Relaxed structures: TiWCoPt

In TiWCoPt, one Pt atom in 8 was replaced by Ir or Pb. All runs used one cell of 32 atoms, in which the atoms and the lattice relaxed.

TiWCoPt (Pmmm), relaxed in r2SCAN+rVV10+SOC:
{"group": "Pmmm", "cell": {"a": 3.663, "b": 3.848, "c": 3.931}, "sites": [["Co", "1g", 0, 0.5, 0.5], ["Pt", "1f", 0.5, 0.5, 0], ["Ti", "1a", 0, 0, 0], ["W", "1d", 0.5, 0, 0.5]]}

TiWCoPt (Pmmm), relaxed in HSE06:
{"group": "Pmmm", "cell": {"a": 3.686, "b": 3.857, "c": 3.911}, "sites": [["Co", "1g", 0, 0.5, 0.5], ["Pt", "1f", 0.5, 0.5, 0], ["Ti", "1a", 0, 0, 0], ["W", "1d", 0.5, 0, 0.5]]}

Ir substituting for Pt in TiWCoPt (Pmmm), 1 in 8, relaxed in r2SCAN:
{"group": "Fmmm", "cell": {"a": 7.909, "b": 14.712, "c": 15.375}, "sites": [["Co", "16k", 0.25, 0.125, 0.25], ["Co", "16o", 0.2487, 0.1258, 0.5], ["Ir", "4a", 0, 0, 0], ["Pt", "4b", 0, 0, 0.5], ["Pt", "8c", 0, 0.25, 0.25], ["Pt", "8h", 0, 0.25, 0.5], ["Pt", "8i", 0, 0, 0.2505], ["Ti", "16m", 0, 0.1245, 0.124], ["Ti", "16m", 0, 0.125, 0.375], ["W", "16j", 0.25, 0.25, 0.1251], ["W", "16n", 0.248, 0, 0.1236]]}

Ir substituting for Pt in TiWCoPt (Pmmm), 1 in 8, relaxed in PBEsol:
{"group": "Fmmm", "cell": {"a": 7.862, "b": 14.65, "c": 15.293}, "sites": [["Co", "16k", 0.25, 0.125, 0.25], ["Co", "16o", 0.2487, 0.1258, 0.5], ["Ir", "4a", 0, 0, 0], ["Pt", "4b", 0, 0, 0.5], ["Pt", "8c", 0, 0.25, 0.25], ["Pt", "8h", 0, 0.25, 0.5], ["Pt", "8i", 0, 0, 0.2504], ["Ti", "16m", 0, 0.1245, 0.124], ["Ti", "16m", 0, 0.125, 0.3749], ["W", "16j", 0.25, 0.25, 0.1251], ["W", "16n", 0.2482, 0, 0.1238]]}

Ir substituting for Pt in TiWCoPt (Pmmm), 1 in 8, relaxed in r2SCAN+rVV10+SOC:
{"group": "Fmmm", "cell": {"a": 7.863, "b": 14.702, "c": 15.324}, "sites": [["Co", "16k", 0.25, 0.125, 0.25], ["Co", "16o", 0.2487, 0.1258, 0], ["Ir", "4b", 0, 0, 0.5], ["Pt", "4a", 0, 0, 0], ["Pt", "8c", 0, 0.25, 0.25], ["Pt", "8h", 0, 0.2499, 0.5], ["Pt", "8i", 0, 0, 0.2495], ["Ti", "16m", 0, 0.1246, 0.3759], ["Ti", "16m", 0, 0.125, 0.125], ["W", "16j", 0.25, 0.25, 0.1251], ["W", "16n", 0.2481, 0, 0.3763]]}

Ir substituting for Pt in TiWCoPt (Pmmm), 1 in 8, relaxed in HSE06:
{"group": "Fmmm", "cell": {"a": 7.817, "b": 14.804, "c": 15.356}, "sites": [["Co", "16k", 0.25, 0.1251, 0.25], ["Co", "16o", 0.2487, 0.1257, 0.5], ["Ir", "4a", 0, 0, 0], ["Pt", "4b", 0, 0, 0.5], ["Pt", "8c", 0, 0.25, 0.25], ["Pt", "8h", 0, 0.2498, 0], ["Pt", "8i", 0, 0, 0.251], ["Ti", "16m", 0, 0.1244, 0.1241], ["Ti", "16m", 0, 0.1251, 0.3751], ["W", "16j", 0.25, 0.25, 0.1251], ["W", "16n", 0.2474, 0, 0.1234]]}

Pb substituting for Pt in TiWCoPt (Pmmm), 1 in 8, relaxed in r2SCAN:
{"group": "Fmmm", "cell": {"a": 7.898, "b": 14.708, "c": 15.666}, "sites": [["Co", "16k", 0.25, 0.1252, 0.25], ["Co", "16o", 0.2454, 0.1267, 0.5], ["Pb", "4a", 0, 0, 0], ["Pt", "4b", 0, 0, 0.5], ["Pt", "8c", 0, 0.25, 0.25], ["Pt", "8h", 0, 0.2473, 0], ["Pt", "8i", 0, 0, 0.2497], ["Ti", "16m", 0, 0.1264, 0.3756], ["Ti", "16m", 0, 0.1276, 0.1308], ["W", "16j", 0.25, 0.25, 0.1245], ["W", "16n", 0.2427, 0, 0.3714]]}

Pb substituting for Pt in TiWCoPt (Pmmm), 1 in 8, relaxed in PBEsol:
{"group": "Fmmm", "cell": {"a": 7.858, "b": 14.623, "c": 15.581}, "sites": [["Co", "16k", 0.25, 0.1252, 0.25], ["Co", "16o", 0.2449, 0.1269, 0.5], ["Pb", "4a", 0, 0, 0], ["Pt", "4b", 0, 0, 0.5], ["Pt", "8c", 0, 0.25, 0.25], ["Pt", "8h", 0, 0.247, 0], ["Pt", "8i", 0, 0, 0.2498], ["Ti", "16m", 0, 0.1264, 0.3757], ["Ti", "16m", 0, 0.1274, 0.1306], ["W", "16j", 0.25, 0.25, 0.1244], ["W", "16n", 0.2426, 0, 0.3715]]}

Pb substituting for Pt in TiWCoPt (Pmmm), 1 in 8, relaxed in r2SCAN+rVV10+SOC:
{"group": "Fmmm", "cell": {"a": 7.86, "b": 14.675, "c": 15.609}, "sites": [["Co", "16k", 0.25, 0.1252, 0.25], ["Co", "16o", 0.2453, 0.1267, 0.5], ["Pb", "4a", 0, 0, 0], ["Pt", "4b", 0, 0, 0.5], ["Pt", "8c", 0, 0.25, 0.25], ["Pt", "8h", 0, 0.2475, 0], ["Pt", "8i", 0, 0, 0.2496], ["Ti", "16m", 0, 0.1263, 0.3754], ["Ti", "16m", 0, 0.1274, 0.1304], ["W", "16j", 0.25, 0.25, 0.1246], ["W", "16n", 0.2428, 0, 0.3716]]}

Pb substituting for Pt in TiWCoPt (Pmmm), 1 in 8, relaxed in HSE06:
{"group": "Fmmm", "cell": {"a": 7.805, "b": 14.775, "c": 15.67}, "sites": [["Co", "16k", 0.25, 0.1252, 0.25], ["Co", "16o", 0.2462, 0.1262, 0], ["Pb", "4b", 0, 0, 0.5], ["Pt", "4a", 0, 0, 0], ["Pt", "8c", 0, 0.25, 0.25], ["Pt", "8h", 0, 0.2481, 0.5], ["Pt", "8i", 0, 0, 0.2511], ["Ti", "16m", 0, 0.1264, 0.1244], ["Ti", "16m", 0, 0.1282, 0.369], ["W", "16j", 0.25, 0.25, 0.1247], ["W", "16n", 0.2416, 0, 0.1289]]}
